Relaxed structures: PbGe3

One point defect at a time was put into PbGe3: Ge vacancy (next to 2 Ge and 2 Pb); Ge-on-Pb antisite; Pb interstitial. The perfect cell has 32 atoms. Its lattice was held, and the atoms relaxed.

A neutral Ge vacancy (next to 2 Ge and 2 Pb) in PbGe3 (P-4m2), 32-atom cell, relaxed in PBEsol (GPAW):
{"group": "Fmm2", "cell": {"a": 16.881, "b": 16.881, "c": 12.112}, "sites": [["Ge", "4a", 0, 0, 0.2587], ["Ge", "8b", 0.25, 0.25, 0.2619], ["Ge", "8c", 0, 0.2446, 0.7597], ["Ge", "8d", 0.1185, 0, 0.855], ["Ge", "8d", 0.1218, 0, 0.3775], ["Ge", "8d", 0.2477, 0, 0.2657], ["Ge", "16e", 0.1154, 0.1237, 0.4933], ["Ge", "16e", 0.1237, 0.2492, 0.3764], ["Ge", "16e", 0.126, 0.1217, 0.9796], ["Pb", "8c", 0, 0.0958, 0.6578], ["Pb", "8c", 0, 0.1279, 0.119], ["Pb", "16e", 0.2478, 0.1231, 0.622]]}

A neutral Ge-on-Pb antisite in PbGe3 (P-4m2), 32-atom cell, relaxed in PBEsol (GPAW):
{"group": "I-42m", "cell": {"a": 11.937, "c": 12.112}, "sites": [["Ge", "2b", 0, 0, 0.5], ["Ge", "8i", 0.117, 0.117, 0.6268], ["Ge", "8i", 0.1258, 0.1258, 0.138], ["Ge", "16j", 0.0009, 0.2473, 0.254], ["Ge", "16j", 0.1243, 0.3725, 0.8613], ["Pb", "2a", 0, 0, 0], ["Pb", "4c", 0, 0.5, 0], ["Pb", "8i", 0.2487, 0.2487, 0.5002]]}

A neutral Pb interstitial in PbGe3 (P-4m2), 32-atom cell, relaxed in PBEsol (GPAW):
33
Lattice="8.4404 0 6.0558 0 8.4404 6.0558 0 -8.4404 6.0558" pbc="T T T"
Pb 2.291 2.217 3.928
Ge 3.609 -2.07 4.713
Ge 0.979 -2.07 4.76
Ge 4.412 0.066 5.884
Ge 0.123 -0.001 6.014
Ge 0.191 -4.156 6.055
Ge 4.348 -4.086 6.102
Ge 0.191 4.285 6.056
Ge 6.574 -0.79 7.163
Ge 2.251 0.918 7.167
Ge 6.516 -3.371 7.294
Ge 2.308 3.499 7.288
Ge 2.277 -7.575 7.404
Ge 2.276 -4.944 7.351
Pb 1.97 -2.098 8.173
Pb 6.866 2.222 8.175
Pb 2.265 6.385 8.186
Pb 4.414 0.065 9.084
Pb 6.572 -2.382 9.996
Pb 2.251 2.512 9.992
Pb 6.528 6.357 9.982
Ge 5.214 -6.243 10.762
Ge 7.845 -6.242 10.815
Ge 0.976 -2.041 10.874
Ge 7.845 2.168 10.881
Ge 3.557 -2.097 11.004
Ge 5.264 2.226 11.002
Ge 0.262 0.128 12.067
Ge 4.477 -4.226 12.152
Ge 4.411 0.065 12.284
Ge 6.546 -3.372 13.409
Ge 6.544 -0.742 13.455
Pb 6.564 2.18 14.238
